Relaxed structures: Mn3Cu

A uniaxial stress strained Mn3Cu along [001]. Positive strain is tensile. Indices refer to the conventional cell of the ordered crystal (Pmmn). On the hexagonal axes of the simpler crystal in which Mn and Cu aren't told apart, [001] is of the type <10-10>. The atoms and the rest of the lattice relaxed, so that the only stress is the imposed one.

Mn3Cu (Pmmn), -0.75% uniaxial strain along [001], spin-polarized, relaxed in PBEsol (VASP) (doubtful):
{"group": "Pmmn", "origin": 2, "cell": {"a": 4.0, "b": 4.992, "c": 4.248}, "sites": [["Cu", "2b", 0.25, 0.75, 0.167], ["Mn", "2a", 0.25, 0.25, 0.1781], ["Mn", "4e", 0.25, 0.5015, 0.6698]]}

Mn3Cu (Pmmn), -1.5% uniaxial strain along [001], spin-polarized, relaxed in PBEsol (VASP) (doubtful):
{"group": "Pmmn", "origin": 2, "cell": {"a": 4.003, "b": 5.007, "c": 4.216}, "sites": [["Cu", "2b", 0.25, 0.75, 0.1684], ["Mn", "2a", 0.25, 0.25, 0.1785], ["Mn", "4e", 0.25, 0.5014, 0.671]]}

Mn3Cu (Pmmn), -2.25% uniaxial strain along [001], spin-polarized, relaxed in PBEsol (VASP) (doubtful):
{"group": "Pmmn", "origin": 2, "cell": {"a": 4.005, "b": 5.023, "c": 4.184}, "sites": [["Cu", "2b", 0.25, 0.75, 0.1698], ["Mn", "2a", 0.25, 0.25, 0.1787], ["Mn", "4e", 0.25, 0.5013, 0.6721]]}

Mn3Cu (Pmmn), -2.25% uniaxial strain along [001], other dimensions held, spin-polarized, relaxed in PBEsol (VASP) (doubtful):
{"group": "Pmmn", "origin": 2, "cell": {"a": 3.967, "b": 4.948, "c": 4.184}, "sites": [["Cu", "2b", 0.25, 0.75, 0.1682], ["Mn", "2a", 0.25, 0.25, 0.176], ["Mn", "4e", 0.25, 0.5018, 0.6703]]}
